Relaxed structures from a DFT study of a vacancy on O's site in ZnInGaO4 (R3m); ordered model, (3 Ga + 1 Zn)-coordinated O site, neutral

They can include metastable forms, forms that only their symmetry keeps from distorting, and reference structures, such as a clean host or a free molecule. Many lattices were held, and may come from another functional.

A supercell with the defect (9 Ga, 9 In, 35 O and 9 Zn atoms), relaxed in r2SCAN:
62
Lattice="-4.9757 -8.6182 0 -9.9514 0 0 3.3171 -3.8303 -8.603" pbc="T T T"
Zn -3.309 -9.591 -8.579
Zn -4.987 -6.688 -8.58
Zn -1.647 -6.695 -8.589
O -8.297 -10.535 -8.059
O -3.32 -7.661 -8.058
O 0.009 -7.667 -8.052
O -1.66 -4.775 -8.052
O -1.654 -10.6 -8.034
O -4.981 -10.535 -8.048
O -6.64 -7.663 -8.048
O -5.03 -4.75 -8.035
O 1.708 -4.759 -8.045
Ga -11.61 -10.648 -6.068
Ga -8.308 -10.542 -6.082
Ga -4.968 -10.544 -6.081
O -9.973 -9.586 -6.095
O -6.64 -9.58 -6.089
O -3.297 -9.585 -6.099
Ga -9.949 -7.662 -6.074
Ga -3.317 -7.661 -6.084
Ga -6.64 -7.649 -6.081
O -8.299 -6.676 -6.095
O -4.973 -6.682 -6.098
O -1.656 -6.702 -6.106
Ga -1.658 -4.786 -6.075
Ga -8.19 -4.729 -6.066
Ga -5.074 -4.731 -6.069
O -3.337 -3.844 -6.094
O 0.021 -3.849 -6.096
O -9.953 -7.665 -4.116
O -6.643 -7.656 -4.129
O -3.312 -7.658 -4.132
O -8.242 -4.76 -4.108
O -5.037 -4.752 -4.122
O -1.662 -4.787 -4.117
O -6.633 -1.988 -4.123
O -3.328 -1.922 -4.122
O 0 -1.926 -4.129
In -13.264 -9.583 -3.083
In -6.641 -9.58 -3.072
In -4.98 -6.696 -3.083
In -9.951 -9.579 -3.048
In -11.612 -6.704 -3.041
In -8.29 -6.704 -3.047
In -9.95 -3.829 -3.048
In -3.32 -3.829 -3.048
In -6.639 -3.834 -2.936
O -11.619 -8.633 -1.989
O -8.285 -8.621 -1.982
O -4.972 -8.617 -2.043
O -6.623 -5.771 -1.956
O -9.946 -5.742 -1.99
O -3.335 -5.746 -1.989
O -8.308 -2.851 -1.957
O -4.96 -2.864 -1.963
O -1.657 -2.865 -1.982
Zn -4.979 -8.62 -0.109
Zn -3.326 -5.752 -0.001
Zn -9.953 -5.745 -0.008
Zn -1.656 -2.86 -0.001
Zn -6.645 -0.003 -0.002
Zn -3.306 -0.002 0

A supercell with the defect (25 Ga, 25 In, 99 O and 25 Zn atoms), relaxed in r2SCAN:
174
Lattice="-8.2929 -4.7879 8.603 0 9.5758 8.603 -8.2929 4.7879 -8.603" pbc="T T T"
Ga -9.838 3.895 -6.065
Ga -6.747 3.895 -6.065
Ga -8.293 6.574 -6.065
O -9.894 3.863 -4.114
O -6.692 3.863 -4.114
O -8.293 6.635 -4.115
In -9.947 1.918 -3.052
In -6.639 1.918 -3.052
In -11.605 4.79 -3.052
In -4.981 4.79 -3.052
In -9.951 7.655 -3.053
In -6.635 7.655 -3.053
In -13.267 1.916 -3.04
In -3.319 1.916 -3.041
In -8.293 10.531 -3.041
In -8.293 4.787 -2.939
O -11.601 2.878 -1.989
O -8.293 2.853 -1.958
O -4.985 2.878 -1.989
O -9.968 5.755 -1.958
O -6.618 5.755 -1.958
O -8.293 8.607 -1.99
Zn -13.287 -0.001 -0.001
Zn -3.299 -0.001 -0.001
Zn -11.613 2.871 -0.01
Zn -8.293 2.862 0.017
Zn -4.973 2.871 -0.01
Zn -1.649 2.858 -0.001
Zn -9.961 5.751 0.017
Zn -6.625 5.751 0.017
Zn -8.293 8.621 -0.011
Zn -6.643 11.507 -0.001
O -13.271 1.914 0.553
O -9.96 1.913 0.563
O -6.627 1.913 0.563
O -3.315 1.914 0.553
O -11.616 4.782 0.562
O -8.293 4.788 0.557
O -4.97 4.782 0.562
O -9.95 7.669 0.562
O -6.636 7.669 0.562
O -8.293 10.536 0.553
Ga -11.633 -0.955 2.528
Ga -8.293 -0.954 2.524
Ga -4.953 -0.955 2.528
O -13.302 -0.012 2.514
O -9.962 -0.006 2.511
O -6.624 -0.006 2.511
O -3.284 -0.012 2.514
Ga -13.287 1.905 2.528
Ga -9.96 1.911 2.533
Ga -6.626 1.911 2.533
Ga -3.299 1.905 2.528
O -14.954 2.851 2.514
O -11.622 2.866 2.519
O -8.293 2.868 2.51
O -4.964 2.866 2.519
O -1.632 2.851 2.514
Ga -14.937 4.767 2.528
Ga -11.618 4.783 2.533
Ga -8.293 4.788 2.531
Ga -4.969 4.783 2.533
Ga -1.65 4.768 2.528
O -13.279 5.74 2.511
O -9.955 5.748 2.51
O -6.631 5.748 2.51
O -3.307 5.74 2.511
Ga -13.266 7.659 2.524
Ga -9.951 7.669 2.533
Ga -6.635 7.67 2.533
Ga -3.32 7.659 2.524
O -11.61 8.63 2.511
O -8.293 8.632 2.519
O -4.976 8.63 2.511
Ga -11.597 10.552 2.528
Ga -8.293 10.554 2.528
Ga -4.989 10.552 2.528
O -9.946 11.525 2.514
O -6.64 11.525 2.514
O -11.618 -0.957 4.485
O -4.968 -0.957 4.485
O -8.293 -0.948 4.479
O -13.272 1.913 4.486
O -9.953 1.914 4.486
O -6.634 1.914 4.486
O -3.314 1.913 4.486
O -14.93 4.781 4.485
O -11.612 4.788 4.486
O -8.293 4.788 4.483
O -4.974 4.788 4.486
O -1.656 4.781 4.485
O -13.261 7.656 4.479
O -9.952 7.662 4.486
O -6.634 7.662 4.486
O -3.325 7.656 4.479
O -11.606 10.539 4.485
O -8.293 10.537 4.486
O -4.981 10.539 4.485
In -8.293 -2.866 5.528
In -14.922 8.615 5.528
In -1.665 8.615 5.528
In -9.954 -0.001 5.562
In -6.632 -0.001 5.562
In -11.612 2.872 5.56
In -8.293 2.871 5.558
In -4.974 2.872 5.56
In -13.271 5.744 5.562
In -9.953 5.746 5.558
In -6.633 5.746 5.558
In -3.315 5.744 5.562
In -11.61 8.621 5.562
In -8.293 8.62 5.56
In -4.976 8.621 5.562
O -9.945 -1.921 6.623
O -6.642 -1.921 6.623
O -11.612 0.955 6.621
O -8.293 0.956 6.622
O -4.975 0.955 6.622
O -13.272 3.83 6.621
O -9.952 3.83 6.62
O -6.635 3.83 6.62
O -3.315 3.83 6.621
O -14.93 6.712 6.623
O -11.612 6.704 6.622
O -8.293 6.703 6.62
O -4.975 6.704 6.622
O -1.657 6.712 6.622
O -13.278 9.573 6.623
O -9.953 9.578 6.622
O -6.633 9.578 6.622
O -3.308 9.573 6.622
Zn -6.644 -1.93 8.602
Zn -11.605 0.952 8.596
Zn -8.293 0.951 8.596
Zn -4.981 0.952 8.596
Zn -13.272 3.838 8.596
Zn -9.953 3.83 8.593
Zn -6.633 3.83 8.593
Zn -3.315 3.838 8.596
Zn -11.616 6.706 8.596
Zn -8.293 6.705 8.593
Zn -4.97 6.706 8.596
Zn -1.65 6.719 8.602
Zn -9.96 9.575 8.596
Zn -6.627 9.575 8.596
O -8.293 -2.937 9.169
O -9.948 -0.016 9.157
O -6.638 -0.016 9.157
O -11.613 2.871 9.157
O -8.293 2.87 9.155
O -4.973 2.871 9.157
O -9.954 5.747 9.156
O -6.632 5.747 9.156
O -13.281 5.756 9.157
O -3.305 5.756 9.157
O -14.982 8.65 9.169
O -11.626 8.624 9.157
O -8.293 8.622 9.157
O -4.96 8.624 9.157
O -1.604 8.65 9.169
O -8.293 0.951 11.107
Ga -8.293 2.867 11.124
O -9.953 3.83 11.116
O -6.634 3.83 11.116
Ga -9.957 5.749 11.124
Ga -6.629 5.749 11.124
O -11.616 6.706 11.107
O -8.293 6.704 11.116
O -4.97 6.706 11.107
O -8.293 2.861 13.076
O -9.962 5.751 13.076
O -6.624 5.751 13.076
O -8.293 4.788 15.167
Zn -8.293 4.787 17.101

A supercell with the defect (9 Ga, 9 In, 35 O and 9 Zn atoms), relaxed in HSE06:
62
Lattice="-4.9688 -8.6062 0 -9.9376 0 0 3.3125 -3.825 -8.6122" pbc="T T T"
Zn -3.307 -9.575 -8.593
Zn -4.978 -6.681 -8.594
Zn -1.647 -6.686 -8.605
O -8.284 -10.519 -8.055
O -3.314 -7.649 -8.053
O -1.652 -10.577 -8.03
O -4.973 -10.52 -8.045
O -6.629 -7.651 -8.045
O 0.006 -7.654 -8.048
O -1.658 -4.771 -8.048
O 1.7 -4.755 -8.04
O -5.017 -4.748 -8.031
Ga -11.594 -10.62 -6.068
Ga -8.294 -10.526 -6.079
Ga -4.962 -10.528 -6.078
O -9.954 -9.57 -6.089
O -6.63 -9.566 -6.084
O -3.297 -9.569 -6.093
Ga -9.935 -7.651 -6.073
Ga -6.63 -7.639 -6.078
Ga -3.312 -7.649 -6.08
O -8.286 -6.672 -6.089
O -4.966 -6.677 -6.092
O -1.654 -6.692 -6.096
Ga -1.656 -4.779 -6.073
Ga -8.19 -4.729 -6.066
Ga -5.056 -4.731 -6.069
O -3.328 -3.835 -6.089
O 0.017 -3.84 -6.089
O -9.938 -7.653 -4.113
O -6.632 -7.646 -4.124
O -3.309 -7.648 -4.127
O -8.234 -4.756 -4.11
O -1.659 -4.78 -4.114
O -5.024 -4.749 -4.123
O -6.624 -1.978 -4.124
O -3.321 -1.917 -4.118
O 0 -1.921 -4.124
In -13.246 -9.569 -3.082
In -9.937 -9.565 -3.054
In -6.631 -9.566 -3.072
In -8.279 -6.694 -3.052
In -4.972 -6.688 -3.081
In -9.936 -3.823 -3.053
In -3.314 -3.823 -3.053
In -11.595 -6.694 -3.048
In -6.629 -3.828 -2.957
O -11.6 -8.619 -1.999
O -8.275 -8.608 -1.992
O -4.965 -8.604 -2.042
O -6.615 -5.757 -1.97
O -9.932 -5.734 -2
O -3.328 -5.737 -1.999
O -8.292 -2.85 -1.971
O -4.956 -2.861 -1.978
O -1.654 -2.862 -1.992
Zn -4.972 -8.608 -0.097
Zn -11.602 -8.607 -0.004
Zn -8.273 -8.606 -0.003
Zn -9.938 -5.736 -0.01
Zn -3.319 -5.742 -0.003
Zn -1.654 -2.859 -0.003

A supercell with the defect (9 Ga, 9 In, 35 O and 9 Zn atoms), relaxed in PBEsol:
62
Lattice="-4.9748 -8.6167 0 -9.9497 0 0 3.3166 -3.8296 -8.5971" pbc="T T T"
Zn -3.309 -9.588 -8.57
Zn -0.008 -9.579 -8.594
Zn -4.985 -6.686 -8.571
Zn -1.646 -6.693 -8.581
Zn 1.662 -6.689 -8.594
Zn -3.326 -3.831 -8.594
Zn 0.011 -3.83 -8.594
O -8.295 -10.532 -8.052
O -3.318 -7.658 -8.052
O -1.653 -10.599 -8.023
O -4.98 -10.533 -8.041
O -6.638 -7.66 -8.041
O 0.009 -7.664 -8.045
O -1.659 -4.774 -8.045
O 1.707 -4.757 -8.035
O -5.031 -4.748 -8.024
Ga -11.608 -10.634 -6.06
Ga -8.306 -10.539 -6.074
Ga -4.967 -10.541 -6.073
O -9.969 -9.582 -6.088
O -6.639 -9.578 -6.082
O -3.298 -9.58 -6.093
Ga -9.947 -7.66 -6.066
Ga -3.315 -7.659 -6.076
Ga -6.638 -7.648 -6.072
O -8.298 -6.677 -6.089
O -4.97 -6.684 -6.092
O -1.655 -6.7 -6.099
Ga -1.657 -4.785 -6.066
Ga -8.197 -4.733 -6.057
Ga -5.063 -4.737 -6.061
O -3.333 -3.843 -6.088
O 0.02 -3.848 -6.089
O -9.951 -7.663 -4.107
O -6.642 -7.653 -4.12
O -3.311 -7.656 -4.123
O -8.239 -4.758 -4.101
O -1.662 -4.786 -4.107
O -5.039 -4.749 -4.118
O -6.632 -1.991 -4.118
O -3.327 -1.921 -4.114
O 0.001 -1.925 -4.121
In -13.261 -9.581 -3.075
In -6.639 -9.578 -3.065
In -4.978 -6.695 -3.074
In -9.949 -9.577 -3.041
In -11.61 -6.703 -3.031
In -8.289 -6.702 -3.038
In -9.948 -3.827 -3.039
In -3.318 -3.828 -3.041
In -6.638 -3.833 -2.929
O -11.616 -8.632 -1.982
O -8.283 -8.62 -1.975
O -4.971 -8.615 -2.035
O -9.943 -5.74 -1.983
O -3.336 -5.744 -1.982
O -4.96 -2.863 -1.959
O -1.657 -2.863 -1.976
O -8.306 -2.849 -1.952
O -6.621 -5.769 -1.95
Zn -4.98 -8.619 -0.103
Zn -9.95 -5.743 -0.003
